Crystal record: SmV4Ni3O12 (C2/m)

The starting structure is that of NdV4Mn3O12 (Im-3), with Nd replaced by Sm, and Mn replaced by Ni.

VASP relaxed the atoms and the lattice in PBE+U, with PBE PAW potentials (O, V_pv, Ni_pv, Sm_3), a 520 eV cutoff, Gaussian smearing of 0.05 eV, U = 3.25 eV on V d, U = 6.2 eV on Ni d and 4×4×4 k-points along the computed cell's own vectors. r2SCAN was run once at that geometry, with no U, from the same starting spins. The spins are collinear and spin–orbit coupling is left out, so no moment has an orbital part. An atom's moment is the part within a sphere round it, so the atoms' moments needn't add up to the cell's. In a test, such moments on V to Ni lay typically 0.2 to 0.4 μB from measured ordered moments. In a test, a search of spin orders like the one below ended with antiparallel spins for three in four known antiferromagnets, and with parallel ones for seven in eight ferromagnets.

Computing times, on virtual CPUs of a shared Intel Xeon server
Method | k-points | Work | Runs | Total CPU time
PBE+U (VASP) | 4×4×4 | 1 cell of 20 atoms, relaxed | 27 | 21 h
r2SCAN (VASP) | 4×4×4 | 1 cell of 20 atoms, fixed geometry | 1 | 3.8 h
A total includes any relaxation, mostly from another method's geometry, and further runs for band edges, spin states, other properties or references, whose cells and meshes can differ.

The 4f electrons of Sm are frozen in the core, as in Sm³⁺, so no computed moment includes theirs. By Hund's rules the free ion has 0.71 μB, from spin and orbit together, and a crystal's field can lower that. In a metal, r2SCAN tends to overstate moments. The PBE+U formation energy is against the pure elements, each relaxed by the same method but with no U on V or Ni. It includes the fitted corrections of Wang et al. (2021) that the Materials Project uses: −0.687 eV for each O, −1.700 eV for each V and −2.541 eV for each Ni. In a test on known compounds, such values lay typically 0.05 eV per atom from measured enthalpies, and over 0.18 in one case of ten. It doesn't show whether the crystal is stable against other compounds.

Property | Method and value
Net spin moment of the 20-atom cell, without the 4f electrons of Sm | PBE+U gives 1.00 μB, r2SCAN gives 1.04 μB
Formation energy | PBE+U gives −2.252 eV/atom
Volume | PBE+U gives 10.44 Å³ per atom

In PBE+U the state given has antiparallel spins that don't cancel, and no gap or one of under 0.1 eV. Its spins started with sizes of 3 μB on V and 3 μB on Ni. The crystal was first relaxed from a start with parallel spins, and two other patterns of signs were then tried at that geometry. The lower lay 498 meV per atom of Ni or V below the first state, so it was relaxed in its turn and is the one given. The first had parallel spins, with a net moment of 6.27 μB for this cell. An order that wasn't tried may lie lower. The same was done from low starting moments on Ni, which ended 44 meV per atom higher, with no moment on Ni. The relaxation kept the symmetry of the atoms and their starting spins. Any distortions of under 0.02 Å were then averaged out. The crystal started in the space group Im-3 and ended in C2/m. That change may belong to this one state at 0 K, and need not be seen in a sample.

The crystal is monoclinic (C2/m). Its 20-atom cell in extended XYZ format, in Å:
20
Lattice="-3.7248 3.7205 3.7502 3.7398 -3.7205 3.7652 3.7248 3.7205 -3.7502" pbc="T T T"
O 2.428 3.72 -1.502
O 1.311 0 5.267
O 2.341 3.72 1.514
O 1.399 0 2.251
O 3.809 -1.498 2.416
O -0.069 5.219 1.349
O 3.809 1.498 2.416
O -0.069 2.222 1.349
O -1.494 2.376 3.762
O 5.233 1.344 0.003
O 1.509 2.376 3.753
O 2.231 1.344 0.012
V 1.862 1.86 -1.875
V -1.862 1.86 1.875
V 1.87 -1.86 1.883
V 1.87 1.86 1.883
Ni 0 3.72 0
Ni 3.732 0 0.007
Ni 0.007 0 3.758
Sm 0 0 0

Spin moments in μB, without the 4f electrons of Sm, in the same order of atoms:
PBE+U: −0.01 −0.01 0.06 0.06 0.00 0.00 0.00 0.00 0.03 0.03 0.03 0.03 0.99 0.99 −1.47 −1.47 1.76 1.76 −1.76 0.00
r2SCAN: −0.02 −0.02 0.05 0.05 0.01 0.01 0.01 0.01 0.03 0.03 0.03 0.03 0.96 0.96 −1.36 −1.36 1.60 1.60 −1.60 0.00